Relaxed structures: HfTe2

A uniaxial stress strained HfTe2 along [1-100]. Positive strain is tensile. The atoms and the rest of the lattice relaxed, so that the only stress is the imposed one.

HfTe2 (P-3m1), -1.5% uniaxial strain along [1-100], relaxed in PBE+D3(BJ) (VASP):
{"group": "C2/m", "cell": {"a": 6.626, "b": 3.895, "c": 6.57, "beta": 90.34}, "sites": [["Hf", "2a", 0, 0, 0], ["Te", "4i", 0.1665, 0.5, 0.2742]]}

HfTe2 (P-3m1), -1.5% uniaxial strain along [1-100], relaxed in r2SCAN+rVV10 (VASP):
{"group": "C2/m", "cell": {"a": 6.777, "b": 3.984, "c": 6.803, "beta": 90.36}, "sites": [["Hf", "2a", 0, 0, 0], ["Te", "4i", 0.1666, 0.5, 0.2581]]}

HfTe2 (P-3m1), -1.5% uniaxial strain along [1-100], relaxed in optB88-vdW (CP2K):
{"group": "C2/m", "cell": {"a": 6.83, "b": 4.016, "c": 6.877, "beta": 90.37}, "sites": [["Hf", "2a", 0, 0, 0], ["Te", "4i", 0.1667, 0.5, 0.2575]]}

HfTe2 (P-3m1), -3% uniaxial strain along [1-100], relaxed in PBE+D3(BJ) (VASP):
{"group": "C2/m", "cell": {"a": 6.525, "b": 3.908, "c": 6.591, "beta": 90.74}, "sites": [["Hf", "2a", 0, 0, 0], ["Te", "4i", 0.1665, 0.5, 0.2749]]}

HfTe2 (P-3m1), -3% uniaxial strain along [1-100], relaxed in r2SCAN+rVV10 (VASP):
{"group": "C2/m", "cell": {"a": 6.674, "b": 3.997, "c": 6.821, "beta": 90.74}, "sites": [["Hf", "2a", 0, 0, 0], ["Te", "4i", 0.1666, 0.5, 0.2589]]}

HfTe2 (P-3m1), -3% uniaxial strain along [1-100], relaxed in optB88-vdW (CP2K):
{"group": "C2/m", "cell": {"a": 6.726, "b": 4.03, "c": 6.896, "beta": 90.76}, "sites": [["Hf", "2a", 0, 0, 0], ["Te", "4i", 0.1668, 0.5, 0.2582]]}

HfTe2 (P-3m1), -4.5% uniaxial strain along [1-100], relaxed in PBE+D3(BJ) (VASP):
{"group": "C2/m", "cell": {"a": 6.424, "b": 3.921, "c": 6.615, "beta": 91.23}, "sites": [["Hf", "2a", 0, 0, 0], ["Te", "4i", 0.1669, 0.5, 0.2755]]}

HfTe2 (P-3m1), -4.5% uniaxial strain along [1-100], relaxed in LDA (GPAW):
{"group": "C2/m", "cell": {"a": 6.331, "b": 3.867, "c": 6.53, "beta": 91.2}, "sites": [["Hf", "2a", 0, 0, 0], ["Te", "4i", 0.1665, 0.5, 0.2763]]}

HfTe2 (P-3m1), -4.5% uniaxial strain along [1-100], relaxed in r2SCAN+rVV10 (VASP):
{"group": "C2/m", "cell": {"a": 6.571, "b": 4.011, "c": 6.839, "beta": 91.23}, "sites": [["Hf", "2a", 0, 0, 0], ["Te", "4i", 0.167, 0.5, 0.2598]]}

HfTe2 (P-3m1), -4.5% uniaxial strain along [1-100], relaxed in optB88-vdW (CP2K):
{"group": "C2/m", "cell": {"a": 6.622, "b": 4.046, "c": 6.917, "beta": 91.34}, "sites": [["Hf", "2a", 0, 0, 0], ["Te", "4i", 0.1677, 0.5, 0.2589]]}

HfTe2 (P-3m1), -4.5% uniaxial strain along [1-100], other dimensions held, relaxed in PBE+D3(BJ) (VASP):
{"group": "C2/m", "cell": {"a": 6.424, "b": 3.884, "c": 6.552, "beta": 90.0}, "sites": [["Hf", "2a", 0, 0, 0], ["Te", "4i", 0.1627, 0.5, 0.7216]]}

HfTe2 (P-3m1), -4.5% uniaxial strain along [1-100], other dimensions held, relaxed in r2SCAN+rVV10 (VASP):
{"group": "C2/m", "cell": {"a": 6.57, "b": 3.972, "c": 6.78, "beta": 90.0}, "sites": [["Hf", "2a", 0, 0, 0], ["Te", "4i", 0.1627, 0.5, 0.7373]]}

HfTe2 (P-3m1), -4.5% uniaxial strain along [1-100], other dimensions held, relaxed in optB88-vdW (CP2K):
{"group": "C2/m", "cell": {"a": 6.622, "b": 4.003, "c": 6.848, "beta": 90.0}, "sites": [["Hf", "2a", 0, 0, 0], ["Te", "4i", 0.1628, 0.5, 0.738]]}
